Relaxed structures: VCd3

A uniaxial stress strained VCd3 along [110]. Positive strain is tensile. The atoms and the rest of the lattice relaxed, so that the only stress is the imposed one.

VCd3 (Pm-3m), spin-polarized, not the ground state, relaxed in PBEsol (VASP) (doubtful: the cells may be in different spin or electronic states, so their differences needn't come from the stated change):
{"group": "Pm-3m", "cell": {"a": 4.2}, "sites": [["Cd", "3c", 0, 0.5, 0.5], ["V", "1a", 0, 0, 0]]}

VCd3 (Pm-3m), spin-polarized, not the ground state, relaxed in BEEF-vdW (VASP):
{"group": "Pm-3m", "cell": {"a": 4.377}, "sites": [["Cd", "3c", 0, 0.5, 0.5], ["V", "1a", 0, 0, 0]]}

VCd3 (Pm-3m), spin-polarized, not the ground state, relaxed in AM05 (SIESTA):
{"group": "Pm-3m", "cell": {"a": 4.198}, "sites": [["Cd", "3c", 0, 0.5, 0.5], ["V", "1a", 0, 0, 0]]}

VCd3 (Pm-3m), -1% uniaxial strain along [110], spin-polarized, not the ground state, relaxed in r2SCAN (VASP):
{"group": "Cmmm", "cell": {"a": 6.007, "b": 6.056, "c": 4.33}, "sites": [["Cd", "2b", 0, 0.5, 0], ["Cd", "4f", 0.25, 0.25, 0.5], ["V", "2a", 0, 0, 0]]}

VCd3 (Pm-3m), -1% uniaxial strain along [110], spin-polarized, not the ground state, relaxed in PBEsol (VASP) (doubtful: the cells may be in different spin or electronic states, so their differences needn't come from the stated change):
{"group": "Cmmm", "cell": {"a": 5.881, "b": 5.888, "c": 4.167}, "sites": [["Cd", "2b", 0, 0.5, 0], ["Cd", "4f", 0.25, 0.25, 0.5], ["V", "2a", 0, 0, 0]]}

VCd3 (Pm-3m), -1% uniaxial strain along [110], spin-polarized, not the ground state, relaxed in BEEF-vdW (VASP):
{"group": "Cmmm", "cell": {"a": 6.128, "b": 6.181, "c": 4.41}, "sites": [["Cd", "2b", 0, 0.5, 0], ["Cd", "4f", 0.25, 0.25, 0.5], ["V", "2a", 0, 0, 0]]}

VCd3 (Pm-3m), -1% uniaxial strain along [110], spin-polarized, not the ground state, relaxed in AM05 (SIESTA):
{"group": "Cmmm", "cell": {"a": 5.876, "b": 5.917, "c": 4.237}, "sites": [["Cd", "2b", 0, 0.5, 0], ["Cd", "4f", 0.25, 0.25, 0.5], ["V", "2a", 0, 0, 0]]}

VCd3 (Pm-3m), -1.5% uniaxial strain along [110], spin-polarized, not the ground state, relaxed in r2SCAN (VASP):
{"group": "Cmmm", "cell": {"a": 5.977, "b": 6.056, "c": 4.345}, "sites": [["Cd", "2b", 0, 0.5, 0], ["Cd", "4f", 0.25, 0.25, 0.5], ["V", "2a", 0, 0, 0]]}

VCd3 (Pm-3m), -1.5% uniaxial strain along [110], spin-polarized, not the ground state, relaxed in BEEF-vdW (VASP):
{"group": "Cmmm", "cell": {"a": 6.097, "b": 6.179, "c": 4.425}, "sites": [["Cd", "2b", 0, 0.5, 0], ["Cd", "4f", 0.25, 0.25, 0.5], ["V", "2a", 0, 0, 0]]}

VCd3 (Pm-3m), -1.5% uniaxial strain along [110], other dimensions held, spin-polarized, not the ground state, relaxed in r2SCAN (VASP):
{"group": "Cmmm", "cell": {"a": 5.977, "b": 6.068, "c": 4.29}, "sites": [["Cd", "2b", 0, 0.5, 0], ["Cd", "4f", 0.25, 0.25, 0.5], ["V", "2a", 0, 0, 0]]}

VCd3 (Pm-3m), -1.5% uniaxial strain along [110], other dimensions held, spin-polarized, not the ground state, relaxed in PBEsol (VASP) (doubtful: the cells may be in different spin or electronic states, so their differences needn't come from the stated change):
{"group": "Cmmm", "cell": {"a": 5.851, "b": 5.94, "c": 4.201}, "sites": [["Cd", "2b", 0, 0.5, 0], ["Cd", "4f", 0.25, 0.25, 0.5], ["V", "2a", 0, 0, 0]]}

VCd3 (Pm-3m), -1.5% uniaxial strain along [110], other dimensions held, spin-polarized, not the ground state, relaxed in BEEF-vdW (VASP):
{"group": "Cmmm", "cell": {"a": 6.097, "b": 6.189, "c": 4.377}, "sites": [["Cd", "2b", 0, 0.5, 0], ["Cd", "4f", 0.25, 0.25, 0.5], ["V", "2a", 0, 0, 0]]}

VCd3 (Pm-3m), -1.5% uniaxial strain along [110], other dimensions held, spin-polarized, not the ground state, relaxed in AM05 (SIESTA) (doubtful):
{"group": "Cmmm", "cell": {"a": 5.846, "b": 5.935, "c": 4.197}, "sites": [["Cd", "2b", 0, 0.5, 0], ["Cd", "4f", 0.25, 0.25, 0.5], ["V", "2a", 0, 0, 0]]}
